Crystal record: AlIn2N2P (Imm2)

AlIn2N2P was built from AlB2N2As (Imm2; itself made from BN by substitution) by replacing As by P, then replacing B by In.

How was it computed?
Structure relaxed by r2SCAN in our DFT code. Also run on that structure: the hybrid HSE06 (VASP). Relaxed separately: PBEsol (our DFT code).

Computing times, on virtual CPUs of a shared Intel Xeon server
Method | k-points | One run
r2SCAN (our DFT code) | 8×8×8 | 86 s on 1 CPU
r2SCAN (VASP) | 8×8×8 | not given
PBEsol (our DFT code) | 8×8×8 | 64 s on 1 CPU
MS-PBEl (VASP) | 8×8×8 | not given
MS2 (VASP) | 8×8×8 | not given
HSE06 (VASP) | 10×10×10 | not given
RPA@r2SCAN (VASP) | n/a | not given
One run is the wall time to compute the 6-atom cell from scratch, at fixed geometry with those k-points, plus any analysis of its bands, orbitals and charges, which differs between methods. HSE06 (VASP) takes its exact exchange from every second k-point along each axis. The RPA's time for a cell covers about twenty starts of its program, on the primitive cell and several k-meshes, which count as one run.

The cell's proportions changed by 30% as it relaxed. The formation energy's elemental references include orthorhombic P.

Where are the atoms?
The crystal is orthorhombic (Imm2). Its primitive cell in POSCAR format:
AlIn2N2P
1.0
-3.6425 0 0
0 0 -5.214
1.8213 -5.2567 -2.607
In N Al P
2 2 1 1
Direct
0.1819 0.8498 0.3638
0.8181 0.2136 0.6362
0.6573 0.108 0.3146
0.3427 0.4226 0.6854
0.5 0.4385 0
0 0.7175 0

What is known of its stability?
At 0 K, PBEsol finds no imaginary vibration at the zone centre. The RPA's numerical error is about 5 meV per atom in a crystal with a clear gap and 15 in one without, or at times three times that, so it doesn't resolve smaller differences. In RPA@r2SCAN (VASP), at the r2SCAN geometry, this crystal's formation energy from the elements is −0.403 eV/atom.

What does the calculation predict?
Band gap (eV): r2SCAN gives 0.31, HSE06 gives 0.79, PBEsol gives 0.00
Formation energy (eV/atom): r2SCAN gives −0.432, PBEsol gives −0.309
Volume per atom (Å³): r2SCAN gives 16.64, PBEsol gives 16.53
Bulk modulus (GPa): PBEsol gives 117

In r2SCAN the gap is direct; the valence edge is mainly P p and N p; the conduction edge is mainly In s and N s.